Co3AlNi4 (P2/m)

Co3AlNi4 was derived from Co3Ni5 (P2/m) by replacing 20% of the Ni by Cu in an ordered pattern, then replacing Cu by Al.

How was it computed?
Structure relaxed by PBEsol in a DFT program. Also run on that structure: the hybrid HSE06. Relaxed separately: the machine-learned potential PET-OMat-S.

Computing times, on virtual CPUs of a shared AMD EPYC server
Method | k-points | One run
PBEsol | 8×10×7 | 2.7 min on 2 CPUs
r2SCAN | 8×10×7 | 2.6 min on 4 CPUs
HSE06 | 7×8×6 | 7.4 min on 8 CPUs
PET-OMat-S | n/a | under 1 s on 1 CPU
PBEsol+DMFT (w2dynamics) | 10×8×8 | not given
One run is the wall time to compute the 8-atom cell from scratch, at fixed geometry with those k-points, plus any analysis of its bands, orbitals and charges, which differs between methods. DMFT's k-points and times are for primitive cells, which can have fewer atoms, and one run covers its bands and all the iterations of its loop.

HSE06 tends to make a metal's bands too wide and its moments too large, so a GGA is often nearer to measurement. The density of states is a broadened average over interpolated bands, and can be 20% or more from the value at the Fermi level itself. Bulk Co3AlNi4 was computed with parallel spins. At its relaxed geometry under PBEsol, the lower of two antiparallel starts ends about 35 meV per magnetic atom higher, and no other order was tried.

Where are the atoms?
The crystal is monoclinic (P2/m). Its primitive cell in JSON:
{"lattice_angstrom": [[4.9355, 0.0, 0.0449], [0.0, 3.4982, 0.0], [-2.3692, 0.0, 4.9195]], "species": ["Co", "Co", "Co", "Al", "Ni", "Ni", "Ni", "Ni"], "fractional": [[0.0, 0.0, 0.0], [0.106, 0.5, 0.7414], [0.894, 0.5, 0.2586], [0.5, 0.0, 0.0], [0.2457, 0.0, 0.4957], [0.7543, 0.0, 0.5043], [0.3788, 0.5, 0.2498], [0.6212, 0.5, 0.7502]]}

What does the calculation predict?
Property | PBEsol | HSE06 | PET-OMat-S
Formation energy (eV/atom) | −0.140 | n/a | −0.141
Spin moment per atom (μB) | 0.75 | 1.05 | n/a
Volume per atom (Å³) | 10.66 | n/a | 11.07
Bulk modulus (GPa) | n/a | n/a | 179
Density of states at E_F (states/eV per atom) | 1.19 | 0.27 | n/a

It has no band gap in PBEsol, and the states at the Fermi level are mainly Co d and Ni d. It has none in HSE06 either. Dynamical mean-field theory (PBEsol+DMFT in w2dynamics; U = 7.3 eV and J = 0.88 eV on Co d; U = 8.5 eV and J = 0.93 eV on Ni d) describes the paramagnet at 600 K. Such results depend on U and J. The paramagnet is a Fermi liquid. It has a mass enhancement of 2.2 and unscreened d moments of up to 0.9 μB.

What is known of its stability?
At 0 K, PET-OMat-S finds no imaginary vibration in a supercell of 64 atoms.